Hg2Mg4S2Te3Se (Cm)

This crystal was modelled from HgZn2SSe2 (P3m1; itself made from ZnSe by substitution) by replacing 75% of the Se by Te in an ordered pattern, then replacing Zn by Mg.

How was it computed?
VASP relaxed the cell in r2SCAN, with PBE PAW potentials (Mg, S, Se, Te, Hg), a 450 eV cutoff, Gaussian smearing of 0.02 eV. That geometry also served for the hybrid HSE06 (VASP).

Computing times, on virtual CPUs of a shared Intel Xeon server
Method | k-points | One run
r2SCAN (VASP) | 6×4×6 | not given
r2SCAN (GPAW) | 6×4×6 | 23 min on 8 CPUs
HSE06 (VASP) | 4×2×4 | not given
One run is the wall time to compute the 12-atom cell from scratch, at fixed geometry with those k-points, plus any analysis of its bands, orbitals and charges, which differs between methods.

Spin-orbit coupling is left out of the properties listed below, though the crystal holds Hg and Te. The formation energy's elemental references include the S8 molecule.

Where are the atoms?
data_Hg2Mg4S2Te3Se
_symmetry_space_group_name_H-M 'Cm'
_symmetry_Int_Tables_number 8
_cell_length_a 22.608
_cell_length_b 4.368
_cell_length_c 7.55
_cell_angle_alpha 90
_cell_angle_beta 109.42
_cell_angle_gamma 90
loop_
_atom_site_label
_atom_site_fract_x
_atom_site_fract_y
_atom_site_fract_z
S1 0.5389 0 0.8737
S2 0.0387 0 0.3698
Mg1 0.0062 0 0.0046
Mg2 0.514 0 0.5145
Mg3 0.6539 0 0.9869
Mg4 0.1528 0 0.4846
Te1 0.2037 0 0.8676
Te2 0.7024 0 0.3703
Se1 0.8846 0 0.8858
Te3 0.3844 0 0.3853
Hg1 0.3364 0 0.9944
Hg2 0.8338 0 0.5125

What does the calculation predict?
Property | Method and value
Band gap (eV) | r2SCAN gives 0.70, HSE06 gives 1.09
Formation energy (eV/atom) | r2SCAN gives −0.920
Volume per atom (Å³) | r2SCAN gives 29.30
Harmonic-mean electron mass (m_e) | r2SCAN gives 0.114

In r2SCAN the gap is direct. In GPAW, r2SCAN gives a band gap of 0.78 eV. PBEsol in the program VASP disagrees on the band gap, giving 0.26 eV. Local-orbital LDA in the program SIESTA disagrees on the band gap, giving 0.35 eV.

What is known of its stability?
At 0 K, the machine-learned potential PET-OMat-S+D3(BJ) finds a vibration that is very soft or unstable.